Tetragonal LaAgIn5 from first principles

The starting structure is a calculated one from the Alexandria database (agm003761879).

Structure relaxed by r2SCAN in our DFT code. Relaxed separately: the hybrid HSE06 (our DFT code) and PBEsol (our DFT code).

Computing times, on virtual CPUs of a shared AMD EPYC server
Method | k-points | One run
r2SCAN (our DFT code) | 8×8×5 | 40 s on 1 CPU
PBEsol (our DFT code) | 8×8×5 | 30 s on 1 CPU
SCAN (VASP) | 8×8×5 | not given
HSE06 (our DFT code) | 7×7×4 | 42 s on 6 CPUs
HISS+SOC (our DFT code) | 7×7×4 | 2.6 min on 16 CPUs
One run is the wall time to compute the 7-atom cell from scratch, at fixed geometry with those k-points, plus any analysis of its bands, orbitals and charges, which differs between methods.

The resistivity is only the part that phonons cause in a perfect, ordered crystal, by the Boltzmann equation with harmonic phonons and no thermal expansion. In tests, half of 74 compounds measured 1.1 to 2 times r2SCAN's value, or 1.2 to 2.1 times PBEsol's, in part from their defects. A quarter measured more, carbides often several times as much, and a few about a third less than was computed. The mean over directions is the inverse of the mean conductivity, and is near a polycrystal's value. HSE06 tends to make a metal's bands too wide and its moments too large, so a GGA is often nearer to measurement.

The crystal is tetragonal (P4/mmm). Its primitive cell in fractional coordinates:
a, b, c = 4.882, 4.882, 7.594 Å; α, β, γ = 90°, 90°, 90°
Ag 0 0 0.5
In 0.5 0.5 0
In 0 0.5 0.2976
In 0 0.5 0.7024
In 0.5 0 0.2976
In 0.5 0 0.7024
La 0 0 0

At 0 K, r2SCAN finds no imaginary vibration in a supercell of 126 atoms, though the machine-learned potential SevenNet-l3i5 finds a vibration that is very soft or unstable.

Property | Method and value
Formation energy (eV/atom) | r2SCAN gives −0.358, HSE06 gives −0.346, PBEsol gives −0.313
Volume per atom (Å³) | r2SCAN gives 25.85, HSE06 gives 25.94, PBEsol gives 24.95
Resistivity from phonons at 300 K (mean over directions), in μΩ cm | r2SCAN gives 22.5, PBEsol gives 20.3
Bulk modulus (GPa) | HSE06 gives 53, PBEsol gives 60

It has no band gap in r2SCAN. It has none in HSE06 or HISS+SOC either.